Relaxed structures: MgF2

The outermost plane of F on both faces of a (100) film of MgF2 was replaced by H or Cl. The film has 12 atoms in its cell. They relaxed, at the in-plane lattice that an earlier step gave it.

A (100) film of MgF2, about 9 Å thick, relaxed in PBE (VASP):
12
Lattice="4.684 0 0 0 3.0844 0 0 0 21.8677" pbc="T T F"
F 3.986 1.542 6.414
Mg 4.562 0 7.4
F 0.973 1.542 8.26
F 3.245 0 8.87
Mg 2.286 1.542 9.759
F 1.342 0 10.657
F 3.684 1.542 11.21
Mg 4.628 0 12.109
F 0.903 1.542 12.997
F 3.315 0 13.608
Mg 2.22 1.542 14.468
F 1.644 0 15.453

A (100) film of MgF2, about 9 Å thick, with H for the outermost F, relaxed in PBE (VASP):
12
Lattice="4.684 0 0 0 3.0844 0 0 0 22.0382" pbc="T T F"
H 4.038 1.542 6.494
Mg 4.553 0 7.476
F 0.959 1.542 8.349
F 3.228 0 8.946
Mg 2.277 1.542 9.845
F 1.339 0 10.749
F 3.681 1.542 11.289
Mg 4.619 0 12.194
F 0.886 1.542 13.092
F 3.301 0 13.689
Mg 2.211 1.542 14.563
H 1.696 0 15.544

A (100) film of MgF2, about 9 Å thick, with Cl for the outermost F, relaxed in PBE (VASP):
12
Lattice="4.684 0 0 0 3.0844 0 0 0 22.0382" pbc="T T F"
Cl 3.773 1.542 5.99
Mg 4.651 0 7.502
F 0.972 1.542 8.351
F 3.293 0 8.971
Mg 2.331 1.542 9.842
F 1.373 0 10.728
F 3.715 1.542 11.31
Mg 4.673 0 12.196
F 0.951 1.542 13.067
F 3.314 0 13.688
Mg 2.309 1.542 14.536
Cl 1.431 0 16.048
